Relaxed structures: HgCdC2O6

Biaxial strain was applied to HgCdC2O6 in the (0001) plane. Positive strain is tensile. The atoms and the rest of the lattice relaxed, so that the only stress is the imposed one.

HgCdC2O6 (R-3), +1.5% biaxial strain in the (0001) plane, relaxed in PBE (VASP):
{"group": "R-3", "cell": {"a": 5.143, "c": 16.508}, "sites": [["C", "6c", 0, 0, 0.2485], ["Cd", "3b", 0, 0, 0.5], ["Hg", "3a", 0, 0, 0], ["O", "18f", 0.0113, 0.2584, 0.2485]]}

HgCdC2O6 (R-3), +3% biaxial strain in the (0001) plane, relaxed in PBE (VASP):
{"group": "R-3", "cell": {"a": 5.219, "c": 16.153}, "sites": [["C", "6c", 0, 0, 0.2485], ["Cd", "3b", 0, 0, 0.5], ["Hg", "3a", 0, 0, 0], ["O", "18f", 0.0117, 0.2552, 0.2485]]}

HgCdC2O6 (R-3), +4.5% biaxial strain in the (0001) plane, relaxed in PBE (VASP):
{"group": "R-3", "cell": {"a": 5.295, "c": 15.821}, "sites": [["C", "6c", 0, 0, 0.2484], ["Cd", "3b", 0, 0, 0.5], ["Hg", "3a", 0, 0, 0], ["O", "18f", 0.012, 0.2521, 0.2485]]}

HgCdC2O6 (R-3), +4.5% biaxial strain in the (0001) plane, other dimensions held, relaxed in PBE (VASP):
{"group": "R-3", "cell": {"a": 5.295, "c": 16.887}, "sites": [["C", "6c", 0, 0, 0.248], ["Cd", "3b", 0, 0, 0.5], ["Hg", "3a", 0, 0, 0], ["O", "18f", 0.0121, 0.2527, 0.2481]]}
